Relaxed structures: MgHgO2

In MgHgO2, every Mg atom was replaced by Cu or Cd. Each began in the structure of MgHgO2, and the atoms and the lattice relaxed within its symmetry.

MgHgO2 (P3m1), relaxed in PBEsol (Quantum ESPRESSO):
{"group": "P3m1", "cell": {"a": 3.37, "c": 5.843}, "sites": [["Hg", "1c", "2/3", "1/3", 0.027], ["Mg", "1a", 0, 0, 0.4987], ["O", "1a", 0, 0, 0.8308], ["O", "1c", "2/3", "1/3", 0.4041]]}

CuHgO2 (P3m1), relaxed in PBEsol (Quantum ESPRESSO):
{"group": "P3m1", "cell": {"a": 3.241, "c": 5.992}, "sites": [["Cu", "1a", 0, 0, 0.5066], ["Hg", "1c", "2/3", "1/3", 0.0318], ["O", "1a", 0, 0, 0.8195], ["O", "1c", "2/3", "1/3", 0.4028]]}

CdHgO2 (P3m1), relaxed in PBEsol (Quantum ESPRESSO):
{"group": "P3m1", "cell": {"a": 3.704, "c": 5.674}, "sites": [["Cd", "1a", 0, 0, 0.4883], ["Hg", "1c", "2/3", "1/3", 0.9922], ["O", "1a", 0, 0, 0.881], ["O", "1c", "2/3", "1/3", 0.3991]]}

CdHgO2 (P3m1), held on the lattice of MgHgO2, relaxed in PBEsol (Quantum ESPRESSO):
{"group": "P3m1", "cell": {"a": 3.371, "c": 5.843}, "sites": [["Cd", "1a", 0, 0, 0.507], ["Hg", "1c", "2/3", "1/3", 0.0205], ["O", "1a", 0, 0, 0.8561], ["O", "1c", "2/3", "1/3", 0.377]]}
